Relaxed structures: PbO

A uniaxial stress strained PbO along [100]. Positive strain is tensile. The atoms and the rest of the lattice relaxed, so that the only stress is the imposed one.

PbO (P4/nmm), -0.8% uniaxial strain along [100], relaxed in r2SCAN+rVV10 (our DFT code):
{"group": "Pmmn", "origin": 2, "cell": {"a": 3.947, "b": 4.01, "c": 5.011}, "sites": [["O", "2a", 0.25, 0.25, 0.0034], ["Pb", "2b", 0.25, 0.75, 0.2363]]}

PbO (P4/nmm), -0.8% uniaxial strain along [100], relaxed in rVV10 (our DFT code):
{"group": "Pmmn", "origin": 2, "cell": {"a": 4.048, "b": 4.112, "c": 4.993}, "sites": [["O", "2a", 0.25, 0.25, 0.0036], ["Pb", "2b", 0.25, 0.75, 0.2392]]}

PbO (P4/nmm), -0.8% uniaxial strain along [100], relaxed in LDA (VASP):
{"group": "Pmmn", "origin": 2, "cell": {"a": 3.924, "b": 3.984, "c": 4.858}, "sites": [["O", "2a", 0.25, 0.25, 0.0036], ["Pb", "2b", 0.25, 0.75, 0.2428]]}

PbO (P4/nmm), +0.8% uniaxial strain along [100], relaxed in r2SCAN+rVV10 (our DFT code):
{"group": "Pmmn", "origin": 2, "cell": {"a": 3.947, "b": 4.01, "c": 5.01}, "sites": [["O", "2a", 0.25, 0.25, 0.0034], ["Pb", "2b", 0.25, 0.75, 0.2363]]}

PbO (P4/nmm), +0.8% uniaxial strain along [100], relaxed in rVV10 (our DFT code):
{"group": "Pmmn", "origin": 2, "cell": {"a": 4.049, "b": 4.113, "c": 4.99}, "sites": [["O", "2a", 0.25, 0.25, 0.0036], ["Pb", "2b", 0.25, 0.75, 0.2392]]}

PbO (P4/nmm), +0.8% uniaxial strain along [100], relaxed in LDA (VASP):
{"group": "Pmmn", "origin": 2, "cell": {"a": 3.926, "b": 3.987, "c": 4.853}, "sites": [["O", "2a", 0.25, 0.25, 0.0036], ["Pb", "2b", 0.25, 0.75, 0.2429]]}

PbO (P4/nmm), +1.6% uniaxial strain along [100], relaxed in r2SCAN+rVV10 (our DFT code):
{"group": "Pmmn", "origin": 2, "cell": {"a": 3.916, "b": 4.042, "c": 5.01}, "sites": [["O", "2a", 0.25, 0.25, 0.0068], ["Pb", "2b", 0.25, 0.75, 0.2363]]}

PbO (P4/nmm), +1.6% uniaxial strain along [100], relaxed in rVV10 (our DFT code):
{"group": "Pmmn", "origin": 2, "cell": {"a": 4.019, "b": 4.146, "c": 4.988}, "sites": [["O", "2a", 0.25, 0.25, 0.0071], ["Pb", "2b", 0.25, 0.75, 0.2392]]}

PbO (P4/nmm), +1.6% uniaxial strain along [100], relaxed in LDA (VASP):
{"group": "Pmmn", "origin": 2, "cell": {"a": 3.897, "b": 4.019, "c": 4.851}, "sites": [["O", "2a", 0.25, 0.25, 0.0072], ["Pb", "2b", 0.25, 0.75, 0.2428]]}

PbO (P4/nmm), +1.6% uniaxial strain along [100], other dimensions held, relaxed in r2SCAN+rVV10 (our DFT code):
{"group": "Pmmn", "origin": 2, "cell": {"a": 3.979, "b": 4.042, "c": 5.01}, "sites": [["O", "2a", 0.25, 0.25, 0.0034], ["Pb", "2b", 0.25, 0.75, 0.2342]]}

PbO (P4/nmm), +1.6% uniaxial strain along [100], other dimensions held, relaxed in rVV10 (our DFT code):
{"group": "Pmmn", "origin": 2, "cell": {"a": 4.081, "b": 4.146, "c": 4.991}, "sites": [["O", "2a", 0.25, 0.25, 0.0036], ["Pb", "2b", 0.25, 0.75, 0.237]]}

PbO (P4/nmm), +1.6% uniaxial strain along [100], other dimensions held, relaxed in LDA (VASP):
{"group": "Pmmn", "origin": 2, "cell": {"a": 3.955, "b": 4.019, "c": 4.857}, "sites": [["O", "2a", 0.25, 0.25, 0.0037], ["Pb", "2b", 0.25, 0.75, 0.2405]]}
